Crystal record: InGaY4As6 (Cm)

InGaY4As6 was modelled from InGaAl4N6 (Cm; itself made from AlN by substitution) by replacing Al by Y, then replacing N by As.

Our DFT code relaxed the cell in r2SCAN, with our DFT code's soft PAW datasets, plane waves to 500 eV, Gaussian smearing of 0.1 eV. That geometry also served for the hybrid HISS (our DFT code). A copy was also relaxed with PBEsol (our DFT code).

Computing times, on virtual CPUs of a shared AMD EPYC server
Method | k-points | One run
r2SCAN (our DFT code) | 7×7×3 | 2.1 min on 2 CPUs
r2SCAN (VASP) | 7×7×3 | not given
PBEsol (our DFT code) | 7×7×3 | 2.5 min on 1 CPU
MS0 (VASP) | 7×7×3 | not given
r2SCAN+SOC (our DFT code) | 7×7×3 | 2.3 min on 6 CPUs
HISS (our DFT code) | 4×4×2 | 2.2 min on 2 CPUs
HSE06 (our DFT code) | 7×7×3 | 87 s on 12 CPUs
One run is the wall time to compute the 12-atom cell from scratch, at fixed geometry with those k-points, plus any analysis of its bands, orbitals and charges, which differs between methods.

HISS is a doubly range-separated hybrid on PBE, with exact exchange only at middle range.

data_InGaY4As6
_symmetry_space_group_name_H-M 'Cm'
_symmetry_Int_Tables_number 8
_cell_length_a 14.597
_cell_length_b 4.519
_cell_length_c 10.42
_cell_angle_alpha 90
_cell_angle_beta 90.59
_cell_angle_gamma 90
loop_
_atom_site_label
_atom_site_fract_x
_atom_site_fract_y
_atom_site_fract_z
As1 0.8756 0 0.7935
As2 0.2502 0 0.0668
As3 0.5348 0 0.1662
As4 0.9092 0 0.4251
As5 0.1806 0 0.4435
As6 0.5969 0 0.7579
Y1 0.4393 0 0.9261
Y2 0.3576 0 0.3001
Y3 0.0307 0 0.6253
Y4 0.7516 0 0.5752
Ga1 0.1111 0 0.222
In1 0.7225 0 0.9383

Y has 5 As at 2.71 to 3.14 Å; In has 4 As at 2.61 to 2.71 Å; Ga has 4 As at 2.51 to 2.61 Å.

Property | r2SCAN | HISS | PBEsol
Band gap (eV) | 0.00 | 0.19 | 0.00
Formation energy (eV/atom) | −1.027 | n/a | −0.789
Volume per atom (Å³) | 28.64 | n/a | 27.82

It has no band gap in r2SCAN.

At 0 K, PBEsol finds almost no stiffness against one strain.